Relaxed structures: SrRuAgP

One point defect at a time was put into SrRuAgP: Sr vacancy; Ru vacancy. The perfect cell has 32 atoms. Its lattice was held, and the atoms relaxed.

SrRuAgP (P4/nmm), relaxed in PBEsol (VASP):
{"group": "P4/nmm", "origin": 2, "cell": {"a": 3.968, "c": 10.761}, "sites": [["Ag", "2b", 0.25, 0.75, 0.5], ["P", "2c", 0.25, 0.25, 0.89], ["Ru", "2a", 0.25, 0.75, 0], ["Sr", "2c", 0.25, 0.25, 0.252]]}

A neutral Sr vacancy in SrRuAgP (P4/nmm), 32-atom cell, relaxed in r2SCAN (VASP):
{"group": "I4mm", "cell": {"a": 7.996, "c": 21.82}, "sites": [["Ag", "8d", 0, 0.2476, 0.2512], ["Ag", "8d", 0, 0.25, 0.7498], ["P", "2a", 0, 0, 0.4446], ["P", "2a", 0, 0, 0.9474], ["P", "4b", 0, 0.5, 0.4459], ["P", "8c", 0.249, 0.249, 0.5532], ["Ru", "8d", 0, 0.2492, 0.499], ["Ru", "8d", 0, 0.2502, 0.0005], ["Sr", "2a", 0, 0, 0.6247], ["Sr", "4b", 0, 0.5, 0.1254], ["Sr", "8c", 0.2498, 0.2498, 0.8752]]}

A neutral Sr vacancy in SrRuAgP (P4/nmm), 32-atom cell, relaxed in PBEsol (VASP):
{"group": "I4mm", "cell": {"a": 7.935, "c": 21.522}, "sites": [["Ag", "8d", 0, 0.2475, 0.251], ["Ag", "8d", 0, 0.2501, 0.7498], ["P", "2a", 0, 0, 0.4435], ["P", "2a", 0, 0, 0.9461], ["P", "4b", 0, 0.5, 0.4448], ["P", "8c", 0.2492, 0.2492, 0.5545], ["Ru", "8d", 0, 0.2492, 0.4991], ["Ru", "8d", 0, 0.2501, 0.0004], ["Sr", "2a", 0, 0, 0.6254], ["Sr", "4b", 0, 0.5, 0.1261], ["Sr", "8c", 0.2498, 0.2498, 0.8745]]}

A neutral Ru vacancy in SrRuAgP (P4/nmm), 32-atom cell, relaxed in r2SCAN (VASP):
{"group": "I-4m2", "cell": {"a": 7.996, "c": 21.82}, "sites": [["Ag", "2c", 0, 0.5, 0.25], ["Ag", "2d", 0, 0.5, 0.75], ["Ag", "4e", 0, 0, 0.2513], ["Ag", "8h", 0.2494, 0.2506, 0.25], ["P", "8i", 0, 0.2423, 0.5504], ["P", "8i", 0, 0.2509, 0.054], ["Ru", "2a", 0, 0, 0], ["Ru", "4f", 0, 0.5, 0.5031], ["Ru", "8g", 0.2494, 0.2494, 0], ["Sr", "8i", 0, 0.2449, 0.378], ["Sr", "8i", 0, 0.2502, 0.8746]]}

A neutral Ru vacancy in SrRuAgP (P4/nmm), 32-atom cell, relaxed in PBEsol (VASP):
{"group": "I-4m2", "cell": {"a": 7.935, "c": 21.522}, "sites": [["Ag", "2c", 0, 0.5, 0.25], ["Ag", "2d", 0, 0.5, 0.75], ["Ag", "4e", 0, 0, 0.249], ["Ag", "8h", 0.2495, 0.2505, 0.75], ["P", "8i", 0, 0.2398, 0.0513], ["P", "8i", 0, 0.2517, 0.555], ["Ru", "2b", 0, 0, 0.5], ["Ru", "4f", 0, 0.5, 0.0037], ["Ru", "8g", 0.2496, 0.2496, 0.5], ["Sr", "8i", 0, 0.2457, 0.8768], ["Sr", "8i", 0, 0.2501, 0.374]]}
